Relaxed structures: InAlO3

In InAlO3, every In atom was replaced by Sc or Ga. Each began in the structure of InAlO3, and the atoms and the lattice relaxed within its symmetry.

GaAlO3 (R32), held on the lattice of InAlO3, relaxed in PBE:
{"group": "R32", "cell": {"a": 5.238, "c": 13.762}, "sites": [["Al", "6c", 0, 0, 0.1039], ["Ga", "6c", 0, 0, 0.3944], ["O", "9d", 0, 0.2912, 0], ["O", "9e", 0, 0.684, 0.5]]}
